Computed properties of WMo7N8 (P2/m)

The starting structure is that of MoN (P6_3/mmc), with 1/8 of the Mo replaced by W in one ordered arrangement.

Method
PBE: plane-wave DFT (VASP), gave the structure
SevenNet-0: machine-learned potential, relaxed for itself

Computing times, on virtual CPUs of a shared server
Method | k-points | One run
PBE (VASP) | 6×11×3 | 3.4 min on 4 CPUs
SevenNet-0 | n/a | under 1 s on 1 CPU
One run is the wall time to compute the 16-atom cell from scratch, at fixed geometry with those k-points, plus any analysis of its bands, orbitals and charges, which differs between methods.

A machine-learned potential finds that this structure, once disturbed, distorts and gains at least 11 meV per atom. The density of states is a broadened average over interpolated bands, and can be 20% or more from the value at the Fermi level itself. The k-mesh alone can make changes of about 3% in the density of states, so its trend here is hardly resolved.

Properties
Property | Method and value
Formation energy (eV/atom) | PBE gives −0.393, SevenNet-0 gives −0.447
Volume per atom (Å³) | PBE gives 10.10, SevenNet-0 gives 10.22
Bulk modulus (GPa) | SevenNet-0 gives 338
Density of states within 0.4 eV of E_F (states/eV per atom) | PBE gives 0.48

It has no band gap in PBE, and the states at the Fermi level are mainly Mo d.

Stability
At 0 K, SevenNet-0 finds it unstable, with imaginary vibration at the zone centre (down to 100i cm⁻¹).

Structure
{"space_group": "P2/m (No. 10)", "abc_angstrom": [4.956, 2.857, 11.41], "angles": [90, 90.01, 90], "sites": [["N", "2m", 0.3336, 0, 0.1247], ["N", "2n", 0.1642, 0.5, 0.3758], ["N", "2m", 0.3306, 0, 0.6252], ["N", "2n", 0.833, 0.5, 0.1251], ["Mo", "1a", 0, 0, 0], ["Mo", "2m", 0.0014, 0, 0.2487], ["Mo", "1e", 0.5, 0.5, 0], ["Mo", "2n", 0.4985, 0.5, 0.2497], ["Mo", "1h", 0.5, 0.5, 0.5], ["W", "1c", 0, 0, 0.5]]}